Relaxed structures: Ca5Cu2Cd

In Ca5Cu2Cd, one Ca atom in 20 (9-fold site) was replaced by Na, Sr or La. All runs used one cell of 32 atoms, in which the atoms and the lattice relaxed.

Ca5Cu2Cd (Fmmm), relaxed in r2SCAN:
{"group": "Fmmm", "cell": {"a": 11.152, "b": 11.177, "c": 14.727}, "sites": [["Ca", "8e", 0.25, 0.25, 0], ["Ca", "16m", 0, 0.1697, 0.1394], ["Ca", "16n", 0.1698, 0, 0.3607], ["Cd", "8f", 0.25, 0.25, 0.25], ["Cu", "8g", 0.1103, 0, 0], ["Cu", "8h", 0, 0.1103, 0.5]]}

Na substituting for Ca (9-fold site) in Ca5Cu2Cd (Fmmm), 1 in 20, relaxed in r2SCAN:
32
Lattice="-3.9294 3.9285 -7.3554 3.9285 -3.9294 -7.3554 -7.9061 -7.9061 -0.001" pbc="T T T"
Ca -5.31 -6.574 -12.665
Ca -2.591 -1.328 -12.661
Cd -7.909 -7.898 -11.037
Cd -3.936 -3.968 -11.034
Ca -5.307 -9.236 -9.422
Ca -2.633 -6.562 -9.439
Ca -6.537 -5.305 -9.38
Ca -1.358 -2.608 -9.405
Ca -5.319 -1.39 -9.395
Ca -2.606 1.323 -9.415
Cu -3.111 -8.776 -7.391
Ca -7.898 -7.911 -7.368
Cu -4.847 -7.04 -7.391
Cu -8.769 -4.84 -7.361
Cu -0.847 -4.776 -7.405
Cu 0.884 -3.045 -7.353
Cu -3.079 -0.894 -7.369
Cu -4.823 0.85 -7.369
Ca -0.103 -7.83 -7.287
Ca -3.901 -4.032 -7.287
Cu -7.023 -3.094 -7.343
Ca -5.257 -9.186 -5.302
Ca -6.574 -5.309 -5.31
Ca -1.328 -2.59 -5.305
Ca -5.288 -1.359 -5.343
Ca -2.607 1.322 -5.321
Na -2.631 -6.56 -5.232
Cd -7.897 -7.908 -3.681
Cd -3.968 -3.936 -3.678
Ca -5.304 -6.537 -2.025
Ca -2.607 -1.357 -2.049
Ca -7.911 -7.897 -0.013

Na substituting for Ca (9-fold site) in Ca5Cu2Cd (Fmmm), 1 in 20, relaxed in PBEsol:
32
Lattice="-3.8832 3.8816 -7.2432 3.8816 -3.8832 -7.2432 -7.8038 -7.8038 -0.0016" pbc="T T T"
Ca -5.236 -6.493 -12.474
Ca -2.564 -1.309 -12.47
Cd -7.808 -7.797 -10.87
Cd -3.885 -3.917 -10.861
Ca -5.232 -9.114 -9.278
Ca -2.6 -6.482 -9.289
Ca -1.333 -2.577 -9.261
Ca -5.246 -1.364 -9.251
Ca -2.579 1.304 -9.269
Ca -6.46 -5.232 -9.24
Cu -3.054 -8.681 -7.278
Ca -7.796 -7.807 -7.256
Cu -4.799 -6.936 -7.278
Cu -0.852 -4.734 -7.291
Cu -3.026 -0.898 -7.256
Cu -4.78 0.857 -7.256
Ca -0.09 -7.74 -7.183
Cu -8.673 -4.791 -7.249
Ca -3.858 -3.972 -7.183
Cu -6.919 -3.036 -7.232
Cu 0.887 -2.995 -7.242
Ca -5.218 -1.336 -5.259
Ca -5.188 -9.07 -5.224
Ca -6.492 -5.235 -5.231
Ca -1.308 -2.563 -5.227
Ca -2.579 1.304 -5.241
Na -2.597 -6.48 -5.149
Cd -7.797 -7.807 -3.627
Cd -3.916 -3.884 -3.618
Ca -5.231 -6.459 -1.997
Ca -2.576 -1.332 -2.017
Ca -7.806 -7.795 -0.012

Sr substituting for Ca (9-fold site) in Ca5Cu2Cd (Fmmm), 1 in 20, relaxed in r2SCAN:
32
Lattice="-3.9624 3.9516 -7.3987 3.9516 -3.9624 -7.3987 -7.9272 -7.9272 -0.0114" pbc="T T T"
Ca -5.309 -6.6 -12.749
Ca -2.619 -1.362 -12.745
Cd -7.931 -7.928 -11.117
Cd -3.926 -3.988 -11.057
Ca -5.335 -9.292 -9.479
Ca -2.636 -6.593 -9.46
Ca -6.59 -5.336 -9.451
Ca -1.341 -2.609 -9.461
Ca -2.609 1.348 -9.458
Ca -5.28 -1.323 -9.444
Cu -3.128 -8.84 -7.445
Cu -4.883 -7.085 -7.445
Cu -8.801 -4.844 -7.406
Cu -0.868 -4.825 -7.428
Ca -3.979 -3.943 -7.437
Cu -7.053 -3.096 -7.422
Cu 0.867 -3.09 -7.4
Cu -3.085 -0.869 -7.394
Ca -0.013 -0.003 -7.392
Cu -4.826 0.872 -7.394
Ca -3.96 3.944 -7.392
Ca -5.358 -9.315 -5.368
Sr -2.647 -6.604 -5.297
Ca -6.595 -5.304 -5.35
Ca -1.357 -2.613 -5.347
Ca -5.308 -1.351 -5.339
Ca -2.614 1.343 -5.338
Cd -7.922 -7.925 -3.718
Cd -3.982 -3.921 -3.658
Ca -5.33 -6.585 -2.052
Ca -2.603 -1.335 -2.062
Ca -3.937 -3.974 -0.039

Sr substituting for Ca (9-fold site) in Ca5Cu2Cd (Fmmm), 1 in 20, relaxed in PBEsol:
32
Lattice="-3.9152 3.899 -7.2807 3.899 -3.9152 -7.2807 -7.8252 -7.8252 -0.0172" pbc="T T T"
Ca -5.244 -6.521 -12.552
Ca -2.596 -1.345 -12.544
Cd -7.834 -7.83 -10.946
Cd -3.88 -3.94 -10.884
Ca -5.264 -9.171 -9.332
Ca -2.609 -6.516 -9.31
Ca -6.513 -5.264 -9.306
Ca -1.323 -2.583 -9.31
Ca -5.213 -1.306 -9.293
Ca -2.583 1.324 -9.306
Cu -3.071 -8.744 -7.327
Cu -4.837 -6.978 -7.327
Cu -8.706 -4.799 -7.293
Cu -0.876 -4.783 -7.312
Ca -3.928 -3.901 -7.318
Cu -6.949 -3.042 -7.307
Cu 0.868 -3.039 -7.285
Cu -3.032 -0.878 -7.278
Ca -0.015 -0.007 -7.276
Cu -4.785 0.875 -7.278
Ca -3.914 3.892 -7.276
Ca -5.285 -9.192 -5.29
Ca -6.513 -5.236 -5.271
Ca -1.337 -2.588 -5.264
Ca -5.239 -1.332 -5.261
Ca -2.588 1.319 -5.255
Sr -2.617 -6.524 -5.214
Cd -7.822 -7.826 -3.665
Cd -3.932 -3.872 -3.604
Ca -5.256 -6.504 -2.025
Ca -2.575 -1.314 -2.03
Ca -3.892 -3.92 -0.037

La substituting for Ca (9-fold site) in Ca5Cu2Cd (Fmmm), 1 in 20, relaxed in r2SCAN:
32
Lattice="-3.9486 3.9708 -7.3679 3.9708 -3.9486 -7.3679 -7.8956 -7.8956 0.0238" pbc="T T T"
Ca -5.254 -6.543 -12.66
Ca -2.594 -1.326 -12.676
Cd -3.929 -3.922 -11.052
Cd -7.866 -7.874 -11.019
Ca -5.27 -9.23 -9.376
Ca -2.579 -6.539 -9.406
Ca -6.557 -5.267 -9.418
Ca -1.32 -2.593 -9.409
Ca -5.264 -1.305 -9.444
Ca -2.596 1.364 -9.412
Ca -3.966 -3.897 -7.386
Cu -7.019 -3.059 -7.368
Cu 0.878 -3.082 -7.358
Cu -3.07 -0.848 -7.353
Ca -7.857 -0.006 -7.386
Ca 0 0.022 -7.35
Cu -4.807 0.89 -7.353
Ca -3.938 3.96 -7.35
Cu -3.033 -8.768 -7.342
Cu -4.808 -6.993 -7.342
Cu -8.764 -4.805 -7.347
Cu -0.877 -4.837 -7.331
La -2.62 -6.579 -5.36
Ca -5.31 -9.269 -5.289
Ca -6.554 -5.265 -5.292
Ca -1.337 -2.605 -5.308
Ca -5.28 -1.32 -5.284
Ca -2.601 1.358 -5.294
Cd -7.885 -7.877 -3.652
Cd -3.933 -3.94 -3.684
Ca -5.278 -6.568 -2.05
Ca -2.604 -1.331 -2.041

La substituting for Ca (9-fold site) in Ca5Cu2Cd (Fmmm), 1 in 20, relaxed in PBEsol:
32
Lattice="-3.9063 3.9144 -7.243 3.9144 -3.9063 -7.243 -7.7978 -7.7978 0.0086" pbc="T T T"
Ca -5.2 -6.475 -12.459
Ca -2.58 -1.317 -12.466
Cd -3.891 -3.885 -10.872
Cd -7.782 -7.789 -10.85
Ca -6.489 -5.203 -9.271
Ca -1.308 -2.577 -9.251
Ca -5.206 -1.295 -9.283
Ca -2.577 1.334 -9.255
Ca -5.209 -9.119 -9.232
Ca -2.562 -6.472 -9.249
Ca -3.92 -3.864 -7.263
Cu -6.923 -3.013 -7.252
Ca -7.775 -0.01 -7.263
Cu -2.986 -8.679 -7.226
Cu -4.769 -6.896 -7.226
Cu -8.678 -4.768 -7.236
Cu -0.89 -4.801 -7.207
Cu 0.877 -3.034 -7.238
Cu -3.022 -0.861 -7.234
Ca -0.004 0.012 -7.231
Cu -4.772 0.889 -7.234
Ca -3.899 3.906 -7.231
La -2.588 -6.499 -5.27
Ca -5.237 -9.147 -5.217
Ca -6.479 -5.204 -5.216
Ca -1.321 -2.584 -5.223
Ca -5.217 -1.307 -5.205
Ca -2.579 1.332 -5.21
Cd -7.793 -7.786 -3.607
Cd -3.889 -3.895 -3.629
Ca -5.207 -6.493 -2.028
Ca -2.581 -1.312 -2.008
